Relaxed structures: KNi2Sb2P2

Films of KNi2Sb2P2 with (100) faces were cut to different thicknesses. Each has the bulk's composition, and bare surfaces. Indices refer to the conventional cell of the ordered crystal (Immm). The in-plane lattice was held at the bulk's, and all atoms relaxed.

KNi2Sb2P2 (Immm), relaxed in PBEsol (VASP):
{"group": "Immm", "cell": {"a": 6.278, "b": 6.836, "c": 7.198}, "sites": [["K", "2a", 0, 0, 0], ["Ni", "4f", 0.1957, 0.5, 0], ["P", "4j", 0, 0.5, 0.2435], ["Sb", "4h", 0, 0.2343, 0.5]]}

The (100) surface of KNi2Sb2P2 (Immm), 6.3 Å film, relaxed in r2SCAN (VASP):
14
Lattice="7.217 0 0 0 6.8761 0 0 0 18.5974" pbc="T T F"
Ni 3.608 0 6.977
Sb 0 1.719 7.448
Sb 0 5.157 7.448
K 3.608 3.438 7.752
P 1.823 0 8.088
P 5.394 0 8.088
Ni 0 3.438 9.249
Ni 3.608 0 9.348
P 1.786 3.438 10.509
P 5.431 3.438 10.509
K 0 0 10.845
Sb 3.608 1.719 11.149
Sb 3.608 5.157 11.149
Ni 0 3.438 11.62

The (100) surface of KNi2Sb2P2 (Immm), 6.3 Å film, relaxed in PBEsol (VASP):
14
Lattice="7.1986 0 0 0 6.8348 0 0 0 18.5974" pbc="T T F"
Ni 3.599 0 6.993
Sb 0 1.707 7.432
Sb 0 5.128 7.432
K 3.599 3.417 7.779
P 1.822 0 8.116
P 5.377 0 8.116
Ni 0 3.417 9.224
Ni 3.599 0 9.373
P 1.777 3.417 10.481
P 5.421 3.417 10.481
K 0 0 10.818
Sb 3.599 1.711 11.165
Sb 3.599 5.124 11.165
Ni 0 3.417 11.604

The (100) surface of KNi2Sb2P2 (Immm), 9.4 Å film, relaxed in r2SCAN (VASP):
21
Lattice="7.217 0 0 0 6.8761 0 0 0 21.7378" pbc="T T F"
Ni 3.608 0 6.805
Sb 0 1.811 7.586
Sb 0 5.065 7.586
K 3.608 3.438 7.67
P 1.819 0 7.962
P 5.398 0 7.962
Ni 3.608 0 9.145
Ni 0 3.438 9.57
K 0 0 10.869
Sb 3.608 1.716 10.869
P 1.715 3.438 10.869
P 5.502 3.438 10.869
Sb 3.608 5.16 10.869
Ni 0 3.438 12.168
Ni 3.608 0 12.593
P 1.819 0 13.776
P 5.398 0 13.776
K 3.608 3.438 14.068
Sb 0 1.811 14.152
Sb 0 5.065 14.152
Ni 3.608 0 14.933

The (100) surface of KNi2Sb2P2 (Immm), 9.4 Å film, relaxed in PBEsol (VASP):
21
Lattice="7.1986 0 0 0 6.8348 0 0 0 21.7378" pbc="T T F"
Ni 3.599 0 6.815
Sb 0 1.816 7.583
Sb 0 5.019 7.583
K 3.599 3.417 7.693
P 1.813 0 7.974
P 5.386 0 7.974
Ni 3.599 0 9.156
Ni 0 3.417 9.569
K 0 0 10.869
Sb 3.599 1.708 10.869
P 1.703 3.417 10.869
P 5.496 3.417 10.869
Sb 3.599 5.127 10.869
Ni 0 3.417 12.169
Ni 3.599 0 12.582
P 1.813 0 13.764
P 5.386 0 13.764
K 3.599 3.417 14.044
Sb 0 1.816 14.155
Sb 0 5.019 14.155
Ni 3.599 0 14.923

The (100) surface of KNi2Sb2P2 (Immm), 12.6 Å film, relaxed in r2SCAN (VASP):
28
Lattice="7.217 0 0 0 6.8761 0 0 0 24.8781" pbc="T T F"
Ni 3.608 0 6.837
Sb 0 1.791 7.542
Sb 0 5.086 7.542
K 3.608 3.438 7.773
P 1.819 0 7.97
P 5.398 0 7.97
Ni 3.608 0 9.174
Ni 0 3.438 9.478
K 0 0 10.776
P 1.752 3.438 10.761
P 5.465 3.438 10.761
Sb 3.608 1.653 10.992
Sb 3.608 5.223 10.992
Ni 0 3.438 11.978
Ni 3.608 0 12.9
Sb 0 1.785 13.886
Sb 0 5.091 13.886
P 1.857 0 14.117
P 5.36 0 14.117
K 3.608 3.438 14.102
Ni 3.608 0 15.4
Ni 0 3.438 15.705
P 1.789 3.438 16.909
P 5.428 3.438 16.909
K 0 0 17.105
Sb 3.608 1.648 17.337
Sb 3.608 5.229 17.337
Ni 0 3.438 18.041

The (100) surface of KNi2Sb2P2 (Immm), 12.6 Å film, relaxed in PBEsol (VASP):
28
Lattice="7.1986 0 0 0 6.8348 0 0 0 24.8781" pbc="T T F"
Ni 3.599 0 6.854
Sb 0 1.788 7.538
Sb 0 5.047 7.538
K 3.599 3.417 7.808
P 1.814 0 7.991
P 5.384 0 7.991
Ni 3.599 0 9.196
Ni 0 3.417 9.473
P 1.746 3.417 10.75
P 5.453 3.417 10.75
K 0 0 10.764
Sb 3.599 1.641 11.011
Sb 3.599 5.194 11.011
Ni 0 3.417 11.97
Ni 3.599 0 12.908
Sb 0 1.776 13.867
Sb 0 5.059 13.867
P 1.854 0 14.129
P 5.345 0 14.129
K 3.599 3.417 14.114
Ni 3.599 0 15.406
Ni 0 3.417 15.682
P 1.785 3.417 16.887
P 5.414 3.417 16.887
K 0 0 17.07
Sb 3.599 1.629 17.34
Sb 3.599 5.206 17.34
Ni 0 3.417 18.024

The (100) surface of KNi2Sb2P2 (Immm), 15.7 Å film, relaxed in r2SCAN (VASP):
35
Lattice="7.217 0 0 0 6.8761 0 0 0 28.0185" pbc="T T F"
Ni 3.608 0 6.808
Sb 0 1.802 7.546
Sb 0 5.074 7.546
K 3.608 3.438 7.743
P 1.819 0 7.952
P 5.398 0 7.952
Ni 3.608 0 9.146
Ni 0 3.438 9.51
K 0 0 10.826
P 1.741 3.438 10.79
P 5.476 3.438 10.79
Sb 3.608 1.664 10.941
Sb 3.608 5.212 10.941
Ni 0 3.438 12.036
Ni 3.608 0 12.787
P 1.843 0 14.009
P 5.374 0 14.009
Sb 0 1.838 14.009
K 3.608 3.438 14.009
Sb 0 5.038 14.009
Ni 3.608 0 15.231
Ni 0 3.438 15.983
Sb 3.608 1.664 17.077
Sb 3.608 5.212 17.077
K 0 0 17.193
P 1.741 3.438 17.229
P 5.476 3.438 17.229
Ni 0 3.438 18.509
Ni 3.608 0 18.873
P 1.819 0 20.066
P 5.398 0 20.066
K 3.608 3.438 20.275
Sb 0 1.802 20.472
Sb 0 5.074 20.472
Ni 3.608 0 21.21

The (100) surface of KNi2Sb2P2 (Immm), 15.7 Å film, relaxed in PBEsol (VASP):
35
Lattice="7.1986 0 0 0 6.8348 0 0 0 28.0185" pbc="T T F"
Ni 3.599 0 6.829
Sb 0 1.801 7.553
Sb 0 5.033 7.553
K 3.599 3.417 7.784
P 1.813 0 7.975
P 5.386 0 7.975
Ni 3.599 0 9.167
Ni 0 3.417 9.516
K 0 0 10.824
P 1.732 3.417 10.793
P 5.466 3.417 10.793
Sb 3.599 1.653 10.957
Sb 3.599 5.182 10.957
Ni 0 3.417 12.043
Ni 3.599 0 12.792
P 1.836 0 14.009
P 5.363 0 14.009
Sb 0 1.831 14.009
K 3.599 3.417 14.009
Sb 0 5.004 14.009
Ni 3.599 0 15.227
Ni 0 3.417 15.975
Sb 3.599 1.653 17.061
Sb 3.599 5.182 17.061
K 0 0 17.195
P 1.732 3.417 17.225
P 5.466 3.417 17.225
Ni 0 3.417 18.503
Ni 3.599 0 18.851
P 1.813 0 20.043
P 5.386 0 20.043
K 3.599 3.417 20.235
Sb 0 1.801 20.466
Sb 0 5.033 20.466
Ni 3.599 0 21.19
